Relaxed structures: BaCuGa2

In BaCuGa2, every Cu atom was replaced by Zn, Ag or Au. Each began in the structure of BaCuGa2, and the atoms and the lattice relaxed within its symmetry.

BaCuGa2 (Cmcm), relaxed in SOGGA (VASP):
{"group": "Cmcm", "cell": {"a": 4.092, "b": 12.03, "c": 7.083}, "sites": [["Ba", "4c", 0, 0.0421, 0.75], ["Cu", "4c", 0, 0.2319, 0.25], ["Ga", "8f", 0, 0.3198, 0.5634]]}

BaCuGa2 (Cmcm), relaxed in r2SCAN+SOC (our DFT code):
{"group": "Cmcm", "cell": {"a": 4.136, "b": 12.334, "c": 7.158}, "sites": [["Ba", "4c", 0, 0.0415, 0.75], ["Cu", "4c", 0, 0.2335, 0.25], ["Ga", "8f", 0, 0.3169, 0.5649]]}

BaCuGa2 (Cmcm), relaxed in HSE06 (our DFT code):
{"group": "Cmcm", "cell": {"a": 4.215, "b": 12.248, "c": 7.216}, "sites": [["Ba", "4c", 0, 0.0415, 0.75], ["Cu", "4c", 0, 0.2322, 0.25], ["Ga", "8f", 0, 0.3172, 0.5646]]}

BaCuGa2 (Cmcm), relaxed in HSE12s (our DFT code):
{"group": "Cmcm", "cell": {"a": 4.224, "b": 12.257, "c": 7.248}, "sites": [["Ba", "4c", 0, 0.0403, 0.75], ["Cu", "4c", 0, 0.2337, 0.25], ["Ga", "8f", 0, 0.3166, 0.5651]]}

BaZnGa2 (Cmcm), relaxed in PBEsol (our DFT code):
{"group": "Cmcm", "cell": {"a": 4.208, "b": 12.5, "c": 7.07}, "sites": [["Ba", "4c", 0, 0.0521, 0.75], ["Ga", "8f", 0, 0.3327, 0.5625], ["Zn", "4c", 0, 0.2259, 0.25]]}

BaZnGa2 (Cmcm), relaxed in r2SCAN+SOC (our DFT code):
{"group": "Cmcm", "cell": {"a": 4.232, "b": 12.809, "c": 7.126}, "sites": [["Ba", "4c", 0, 0.0527, 0.75], ["Ga", "8f", 0, 0.3301, 0.5643], ["Zn", "4c", 0, 0.2263, 0.25]]}

BaZnGa2 (Cmcm), relaxed in HSE12s (our DFT code):
{"group": "Cmcm", "cell": {"a": 4.302, "b": 12.872, "c": 7.206}, "sites": [["Ba", "4c", 0, 0.0542, 0.75], ["Ga", "8f", 0, 0.3329, 0.5654], ["Zn", "4c", 0, 0.2253, 0.25]]}

BaAgGa2 (Cmcm), relaxed in PBEsol (our DFT code):
{"group": "Cmcm", "cell": {"a": 4.378, "b": 12.248, "c": 7.227}, "sites": [["Ag", "4c", 0, 0.2234, 0.25], ["Ba", "4c", 0, 0.0534, 0.75], ["Ga", "8f", 0, 0.3336, 0.564]]}

BaAgGa2 (Cmcm), relaxed in r2SCAN+SOC (our DFT code):
{"group": "Cmcm", "cell": {"a": 4.397, "b": 12.497, "c": 7.347}, "sites": [["Ag", "4c", 0, 0.2258, 0.25], ["Ba", "4c", 0, 0.0514, 0.75], ["Ga", "8f", 0, 0.3294, 0.5658]]}

BaAgGa2 (Cmcm), relaxed in HSE12s (our DFT code):
{"group": "Cmcm", "cell": {"a": 4.446, "b": 12.415, "c": 7.48}, "sites": [["Ag", "4c", 0, 0.2284, 0.25], ["Ba", "4c", 0, 0.0486, 0.75], ["Ga", "8f", 0, 0.3278, 0.5657]]}

BaAuGa2 (Cmcm), relaxed in PBEsol (our DFT code):
{"group": "Cmcm", "cell": {"a": 4.344, "b": 12.205, "c": 7.214}, "sites": [["Au", "4c", 0, 0.2215, 0.25], ["Ba", "4c", 0, 0.0545, 0.75], ["Ga", "8f", 0, 0.3346, 0.5613]]}

BaAuGa2 (Cmcm), relaxed in SOGGA (VASP):
{"group": "Cmcm", "cell": {"a": 4.327, "b": 12.124, "c": 7.178}, "sites": [["Au", "4c", 0, 0.2216, 0.25], ["Ba", "4c", 0, 0.0543, 0.75], ["Ga", "8f", 0, 0.3344, 0.5615]]}

BaAuGa2 (Cmcm), relaxed in r2SCAN+SOC (our DFT code):
{"group": "Cmcm", "cell": {"a": 4.345, "b": 12.466, "c": 7.286}, "sites": [["Au", "4c", 0, 0.2222, 0.25], ["Ba", "4c", 0, 0.053, 0.75], ["Ga", "8f", 0, 0.3306, 0.5622]]}

BaAuGa2 (Cmcm), relaxed in HSE06 (our DFT code):
{"group": "Cmcm", "cell": {"a": 4.385, "b": 12.421, "c": 7.368}, "sites": [["Au", "4c", 0, 0.2232, 0.25], ["Ba", "4c", 0, 0.0527, 0.75], ["Ga", "8f", 0, 0.3302, 0.563]]}

BaAuGa2 (Cmcm), relaxed in HSE12s (our DFT code):
{"group": "Cmcm", "cell": {"a": 4.384, "b": 12.44, "c": 7.387}, "sites": [["Au", "4c", 0, 0.2237, 0.25], ["Ba", "4c", 0, 0.0518, 0.75], ["Ga", "8f", 0, 0.3292, 0.5629]]}

BaAuGa2 (Cmcm), held on the lattice of BaCuGa2, relaxed in r2SCAN (our DFT code):
{"group": "Cmcm", "cell": {"a": 4.136, "b": 12.336, "c": 7.159}, "sites": [["Au", "4c", 0, 0.2253, 0.25], ["Ba", "4c", 0, 0.0492, 0.75], ["Ga", "8f", 0, 0.3345, 0.5594]]}

BaAuGa2 (Cmcm), held on the lattice of BaCuGa2, relaxed in PBEsol (our DFT code):
{"group": "Cmcm", "cell": {"a": 4.102, "b": 12.119, "c": 7.096}, "sites": [["Au", "4c", 0, 0.225, 0.25], ["Ba", "4c", 0, 0.0499, 0.75], ["Ga", "8f", 0, 0.3383, 0.5579]]}

BaAuGa2 (Cmcm), held on the lattice of BaCuGa2, relaxed in r2SCAN+SOC (our DFT code):
{"group": "Cmcm", "cell": {"a": 4.136, "b": 12.333, "c": 7.159}, "sites": [["Au", "4c", 0, 0.2246, 0.25], ["Ba", "4c", 0, 0.0493, 0.75], ["Ga", "8f", 0, 0.3338, 0.559]]}

BaAuGa2 (Cmcm), held on the lattice of BaCuGa2, relaxed in HSE12s (our DFT code):
{"group": "Cmcm", "cell": {"a": 4.223, "b": 12.255, "c": 7.249}, "sites": [["Au", "4c", 0, 0.2255, 0.25], ["Ba", "4c", 0, 0.0497, 0.75], ["Ga", "8f", 0, 0.3335, 0.5609]]}
